Relaxed structures: Te

Biaxial strain was applied to pure Te in the (0001) plane. Positive strain is tensile. The atoms and the rest of the lattice relaxed, so that the only stress is the imposed one.

Te (P3121), -0.8% biaxial strain in the (0001) plane, relaxed in PBE+D3(BJ) (GPAW):
{"group": "P3_121", "cell": {"a": 4.263, "c": 5.992}, "sites": [["Te", "3a", 0, 0.2868, "2/3"]]}

Te (P3121), -1.6% biaxial strain in the (0001) plane, relaxed in PBE+D3(BJ) (GPAW):
{"group": "P3_121", "cell": {"a": 4.229, "c": 6.028}, "sites": [["Te", "3a", 0, 0.2882, "2/3"]]}

Te (P3121), -2.4% biaxial strain in the (0001) plane, relaxed in PBE+D3(BJ) (GPAW):
{"group": "P3_121", "cell": {"a": 4.194, "c": 6.064}, "sites": [["Te", "3a", 0, 0.2895, "2/3"]]}

Te (P3121), -2.4% biaxial strain in the (0001) plane, other dimensions held, relaxed in PBE+D3(BJ) (GPAW):
{"group": "P3_121", "cell": {"a": 4.194, "c": 5.955}, "sites": [["Te", "3a", 0, 0.2933, "2/3"]]}
